Computed properties of AgCu3InBi (P-6m2)

The starting structure is that of Cu2In (P6_3/mmc), with 1/4 of the Cu replaced by Ag and 1/2 of the In replaced by Bi in one ordered arrangement.

How was it computed?
Quantum ESPRESSO relaxed the cell in PBE, with GBRV 1.5 ultrasoft PBE pseudopotentials, cutoffs of 50 Ry for the orbitals and 400 Ry for the density, and Gaussian smearing of 0.1 eV. A copy was also relaxed with the machine-learned potential PET-OMat-S.

Computing times, on virtual CPUs of a shared server
Method | k-points | One run
PBE (Quantum ESPRESSO) | 9×9×6 | 84 s on 8 CPUs
r2SCAN (VASP) | 9×9×6 | not given
PET-OMat-S | n/a | under 1 s on 1 CPU
One run is the wall time to compute the 6-atom cell from scratch, at fixed geometry with those k-points, plus any analysis of its bands, orbitals and charges, which differs between methods.

A machine-learned potential finds that this structure, once disturbed, distorts and gains at least 170 meV per atom. The density of states is a broadened average over interpolated bands, and can be 20% or more from the value at the Fermi level itself.

Where are the atoms?
The crystal is hexagonal (P-6m2). Its primitive cell in extended XYZ format, in Å:
6
Lattice="4.6757 0 0 -2.3378 4.0492 0 0 0 5.8685" pbc="T T T"
Cu 2.338 1.35 4.219
Cu 2.338 1.35 1.65
Cu 0 2.7 0
Ag 0 0 2.934
In 0 2.7 2.934
Bi 0 0 0

What does the calculation predict?
Property | Method and value
Formation energy (eV/atom) | PBE gives 0.263, PET-OMat-S gives 0.258
Volume per atom (Å³) | PBE gives 18.52, PET-OMat-S gives 18.50
Density of states at E_F (states/eV per atom) | PBE gives 0.34

It has no band gap in PBE.

What is known of its stability?
At 0 K, PET-OMat-S finds it unstable, with imaginary vibration at the zone centre (down to 51i cm⁻¹). In PBE it is unstable against its elements.